Orthorhombic YIrC2 from first principles

YIrC2 was built from YCoC2 (Amm2) by replacing Co by Ir.

VASP relaxed the cell in PBE, with PBE PAW potentials (C, Y_sv, Ir), a 520 eV cutoff, Gaussian smearing of 0.1 eV. A copy was also relaxed with the machine-learned potential PET-OMat-S.

Computing times, on virtual CPUs of a shared server
Method | k-points | One run
PBE (VASP) | 10×10×10 | 72 s on 1 CPU
r2SCAN (VASP) | 10×10×10 | 4.3 min on 2 CPUs
PET-OMat-S | n/a | under 1 s on 1 CPU
One run is the wall time to compute the 4-atom cell from scratch, at fixed geometry with those k-points, plus any analysis of its bands, orbitals and charges, which differs between methods.

The density of states is a broadened average over interpolated bands, and can be 20% or more from the value at the Fermi level itself. The formation energy's elemental references include diamond-cubic C. The Fermi velocity is from interpolated bands, which at times puts it 10 to 20% too low.

data_YIrC2
_symmetry_space_group_name_H-M 'Amm2'
_symmetry_Int_Tables_number 38
_cell_length_a 3.603
_cell_length_b 4.636
_cell_length_c 6.563
_cell_angle_alpha 90
_cell_angle_beta 90
_cell_angle_gamma 90
loop_
_atom_site_label
_atom_site_fract_x
_atom_site_fract_y
_atom_site_fract_z
C1 0.5 0.1478 0.3072
Ir1 0.5 0 0.6158
Y1 0 0 0.9898

Property | Method and value
Formation energy (eV/atom) | PBE gives −0.349, PET-OMat-S gives −0.345
Volume per atom (Å³) | PBE gives 13.70, PET-OMat-S gives 13.61
Bulk modulus (GPa) | PET-OMat-S gives 170
Density of states at E_F (states/eV per atom) | PBE gives 0.24
Mean Fermi velocity (10⁵ m/s) | PBE gives 4.0

It has no band gap in PBE.

At 0 K, PET-OMat-S finds no imaginary vibration in a supercell of 32 atoms.